Relaxed structures: Lu2Se3

The crystal structure of Lu2Se3 was changed from R-3c to P21/m, P-3m1 or C2/c. The composition was held, and the atoms and the lattice relaxed within each structure's symmetry.

Lu2Se3 (R-3c), relaxed in r2SCAN-L (VASP):
{"group": "R-3c", "cell": {"a": 7.009, "c": 19.098}, "sites": [["Lu", "12c", 0, 0, 0.1537], ["Se", "18e", 0, 0.3087, 0.75]]}

Lu2Se3 (R-3c), relaxed in HSE12 (our DFT code):
{"group": "R-3c", "cell": {"a": 7.047, "c": 19.077}, "sites": [["Lu", "12c", 0, 0, 0.1526], ["Se", "18e", 0, 0.306, 0.25]]}

Lu2Se3 (P21/m), relaxed in r2SCAN (our DFT code):
{"group": "P2_1/m", "cell": {"a": 7.898, "b": 3.947, "c": 8.03, "beta": 95.57}, "sites": [["Lu", "2e", 0.1446, 0.25, 0.1798], ["Lu", "2e", 0.3858, 0.75, 0.7285], ["Se", "2e", 0.1056, 0.25, 0.8217], ["Se", "2e", 0.3172, 0.25, 0.4827], ["Se", "2e", 0.38, 0.75, 0.1112]]}

Lu2Se3 (P21/m), relaxed in PBEsol (our DFT code):
{"group": "P2_1/m", "cell": {"a": 7.772, "b": 3.898, "c": 7.952, "beta": 95.14}, "sites": [["Lu", "2e", 0.1427, 0.25, 0.1822], ["Lu", "2e", 0.3847, 0.75, 0.7313], ["Se", "2e", 0.1115, 0.25, 0.8219], ["Se", "2e", 0.3191, 0.25, 0.4826], ["Se", "2e", 0.3794, 0.75, 0.1097]]}

Lu2Se3 (P21/m), relaxed in r2SCAN+SOC (our DFT code):
{"group": "P2_1/m", "cell": {"a": 7.893, "b": 3.944, "c": 8.027, "beta": 95.6}, "sites": [["Lu", "2e", 0.1446, 0.25, 0.1797], ["Lu", "2e", 0.3859, 0.75, 0.7284], ["Se", "2e", 0.1056, 0.25, 0.8217], ["Se", "2e", 0.3171, 0.25, 0.4827], ["Se", "2e", 0.38, 0.75, 0.1112]]}

Lu2Se3 (P21/m), relaxed in HSE06 (our DFT code):
{"group": "P2_1/m", "cell": {"a": 7.94, "b": 3.963, "c": 8.016, "beta": 95.28}, "sites": [["Lu", "2e", 0.1436, 0.25, 0.1801], ["Lu", "2e", 0.3878, 0.75, 0.7286], ["Se", "2e", 0.1064, 0.25, 0.8216], ["Se", "2e", 0.319, 0.25, 0.4824], ["Se", "2e", 0.3791, 0.75, 0.1096]]}

Lu2Se3 (P21/m), relaxed in HSE12 (our DFT code):
{"group": "P2_1/m", "cell": {"a": 7.944, "b": 3.964, "c": 8.011, "beta": 95.27}, "sites": [["Lu", "2e", 0.1435, 0.25, 0.1802], ["Lu", "2e", 0.388, 0.75, 0.7286], ["Se", "2e", 0.1061, 0.25, 0.8218], ["Se", "2e", 0.3191, 0.25, 0.4824], ["Se", "2e", 0.379, 0.75, 0.1096]]}

Lu2Se3 (P-3m1), relaxed in r2SCAN (our DFT code):
{"group": "P-3m1", "cell": {"a": 4.037, "c": 9.935}, "sites": [["Lu", "2d", "1/3", "2/3", 0.1858], ["Se", "1a", 0, 0, 0], ["Se", "2d", "1/3", "2/3", 0.6789]]}

Lu2Se3 (P-3m1), relaxed in PBEsol (our DFT code):
{"group": "P-3m1", "cell": {"a": 3.983, "c": 9.761}, "sites": [["Lu", "2d", "1/3", "2/3", 0.1863], ["Se", "1a", 0, 0, 0], ["Se", "2d", "1/3", "2/3", 0.6734]]}

Lu2Se3 (P-3m1), relaxed in r2SCAN+SOC (our DFT code):
{"group": "P-3m1", "cell": {"a": 4.034, "c": 9.928}, "sites": [["Lu", "2d", "1/3", "2/3", 0.1859], ["Se", "1a", 0, 0, 0], ["Se", "2d", "1/3", "2/3", 0.6786]]}

Lu2Se3 (P-3m1), relaxed in HSE06 (our DFT code):
{"group": "P-3m1", "cell": {"a": 4.056, "c": 10.405}, "sites": [["Lu", "2d", "1/3", "2/3", 0.1783], ["Se", "1a", 0, 0, 0], ["Se", "2d", "1/3", "2/3", 0.6924]]}

Lu2Se3 (P-3m1), relaxed in HSE12 (our DFT code):
{"group": "P-3m1", "cell": {"a": 4.058, "c": 10.367}, "sites": [["Lu", "2d", "1/3", "2/3", 0.179], ["Se", "1a", 0, 0, 0], ["Se", "2d", "1/3", "2/3", 0.6917]]}

Lu2Se3 (C2/c), relaxed in r2SCAN (our DFT code):
{"group": "C2/c", "cell": {"a": 7.005, "b": 11.876, "c": 6.882, "beta": 109.76}, "sites": [["Lu", "4e", 0, 0.2439, 0.75], ["Lu", "4e", 0, 0.4131, 0.25], ["Se", "4d", 0.25, 0.25, 0.5], ["Se", "8f", 0.2351, 0.4132, 0.9991]]}

Lu2Se3 (C2/c), relaxed in PBEsol (our DFT code):
{"group": "C2/c", "cell": {"a": 6.905, "b": 11.754, "c": 6.795, "beta": 109.63}, "sites": [["Lu", "4e", 0, 0.2453, 0.75], ["Lu", "4e", 0, 0.4138, 0.25], ["Se", "4d", 0.25, 0.25, 0.5], ["Se", "8f", 0.2397, 0.4145, 0.9991]]}

Lu2Se3 (C2/c), relaxed in r2SCAN-L (VASP):
{"group": "C2/c", "cell": {"a": 6.999, "b": 11.886, "c": 6.886, "beta": 109.71}, "sites": [["Lu", "4e", 0, 0.2443, 0.75], ["Lu", "4e", 0, 0.4131, 0.25], ["Se", "4d", 0.25, 0.25, 0.5], ["Se", "8f", 0.2362, 0.4135, 0.999]]}

Lu2Se3 (C2/c), relaxed in r2SCAN+SOC (our DFT code):
{"group": "C2/c", "cell": {"a": 6.998, "b": 11.868, "c": 6.876, "beta": 109.76}, "sites": [["Lu", "4e", 0, 0.244, 0.75], ["Lu", "4e", 0, 0.4131, 0.25], ["Se", "4d", 0.25, 0.25, 0.5], ["Se", "8f", 0.2353, 0.4132, 0.9992]]}

Lu2Se3 (C2/c), relaxed in HSE06 (our DFT code):
{"group": "C2/c", "cell": {"a": 7.056, "b": 11.92, "c": 6.904, "beta": 109.74}, "sites": [["Lu", "4e", 0, 0.2433, 0.75], ["Lu", "4e", 0, 0.4126, 0.25], ["Se", "4d", 0.25, 0.25, 0.5], ["Se", "8f", 0.2333, 0.4127, 0.9985]]}

Lu2Se3 (C2/c), relaxed in HSE12 (our DFT code):
{"group": "C2/c", "cell": {"a": 7.057, "b": 11.916, "c": 6.904, "beta": 109.74}, "sites": [["Lu", "4e", 0, 0.243, 0.75], ["Lu", "4e", 0, 0.4126, 0.25], ["Se", "4d", 0.25, 0.25, 0.5], ["Se", "8f", 0.2329, 0.4126, 0.9983]]}
